Orthorhombic CuZnVO4 from first principles

This crystal was modelled from CuCdVO4 (Cmcm) by replacing Cd by Zn.

Method
We optimised the atoms and lattice with plane-wave r2SCAN in our DFT code, keeping the symmetry. We then ran the hybrid HSE06 (VASP) on the result. For comparison we relaxed it with PBEsol (our DFT code).

Computing times, on virtual CPUs of a shared AMD EPYC server
Method | k-points | One run
r2SCAN (our DFT code) | 5×5×4 | 36 s on 1 CPU
PBEsol (our DFT code) | 5×5×4 | 24 s on 1 CPU
r2SCAN+D3(BJ) (our DFT code) | 5×5×4 | 25 s on 1 CPU
HSE06 (VASP) | 3×3×2 | not given
One run is the wall time to compute the 14-atom cell from scratch, at fixed geometry with those k-points, plus any analysis of its bands, orbitals and charges, which differs between methods.

Structure
The crystal is orthorhombic (Cmcm). Its primitive cell in extended XYZ format, in Å:
14
Lattice="2.8553 -4.3259 0 2.8553 4.3259 0 0 0 6.217" pbc="T T T"
O 2.855 -2.246 0.178
O 2.855 2.246 6.039
O 2.855 2.246 3.287
O 2.855 -2.246 2.93
O 4.29 0.201 4.663
O 1.42 -0.201 1.554
O 4.29 -0.201 1.554
O 1.42 0.201 4.663
V 2.855 1.251 4.663
V 2.855 -1.251 1.554
Cu 2.855 -1.394 4.663
Cu 2.855 1.394 1.554
Zn 0 0 3.108
Zn 0 0 0

V has 4 O at 1.70 to 1.78 Å; Zn has 6 O at 2.09 to 2.11 Å; Cu has 4 O at 1.93 to 2.15 Å.

Properties
Property | Method and value
Band gap (eV) | r2SCAN gives 1.37, HSE06 gives 2.63, PBEsol gives 1.38
Formation energy (eV/atom) | r2SCAN gives −1.844, PBEsol gives −1.688
Volume per atom (Å³) | r2SCAN gives 10.97, PBEsol gives 10.85
Mean static permittivity | r2SCAN gives 17.5, PBEsol gives 16.5
Bulk modulus (GPa) | PBEsol gives 143
Long-wavelength refractive index | r2SCAN gives 2.48, PBEsol gives 2.59

In r2SCAN the gap is indirect; the valence edge is mainly Cu d; the conduction edge is mainly V d.

Stability
At 0 K, r2SCAN finds no imaginary vibration at the zone centre.